Crystal record: Sn2GeC3N8 (Pm)

Sn2GeC3N8 was derived from Sn2GeSi3N8 (Pm; itself made from Si3N4 by substitution) by replacing Si by C.

How was it computed?
Quantum ESPRESSO relaxed the cell in PBE, with SPMS 1.0 norm-conserving PBE pseudopotentials, cutoffs of 80 Ry for the orbitals and 320 Ry for the density, and Gaussian smearing of 0.02 eV. That geometry also served for the hybrid PBE0@PBE (GPAW).

Computing times, on virtual CPUs of a shared server
Method | k-points | One run
PBE (Quantum ESPRESSO) | 4×8×4 | 2.9 min on 8 CPUs
LAK (VASP) | 4×8×4 | not given
PBE0@PBE (GPAW) | 2×4×2 | not given
One run is the wall time to compute the 14-atom cell from scratch, at fixed geometry with those k-points, plus any analysis of its bands, orbitals and charges, which differs between methods.

A machine-learned potential finds that this structure, once disturbed, distorts and gains at least 470 meV per atom. The formation energy's elemental references include diamond-cubic C.

Where are the atoms?
The crystal is monoclinic (Pm). Its primitive cell in fractional coordinates:
a, b, c = 7.759, 2.922, 7.15 Å; α, β, γ = 90°, 117.72°, 90°
N 0.313 0 0.6156
N 0.72 0.5 0.3454
N 0.3865 0 0.0333
N 0.9492 0.5 0.7343
N 0.2309 0.5 0.2863
N 0.6534 0 0.5743
N 0.7735 0.5 0.0421
N 0.9931 0 0.3594
C 0.7673 0.5 0.5621
C 0.1992 0 0.3948
C 0.8464 0.5 0.2576
Ge 0.4326 0.5 0.2104
Sn 0.1297 0 0.7428
Sn 0.6052 0 0.8415

What does the calculation predict?
Method | Band gap (eV) | Formation energy (eV/atom) | Volume per atom (Å³) | Harmonic-mean electron mass (m_e)
PBE | 0.69 | 0.770 | 10.25 | 0.226
PBE0@PBE | 2.46 | n/a | n/a | n/a

In PBE the gap is indirect; the valence edge is mainly N p. Local-orbital LDA in the program CP2K disagrees on the formation energy, giving 0.381 eV/atom.

What is known of its stability?
At 0 K, the machine-learned potential PET-OMat-S+D3(BJ) finds it unstable, with imaginary vibration at the zone centre (down to 551i cm⁻¹). In PBE it is unstable against its elements.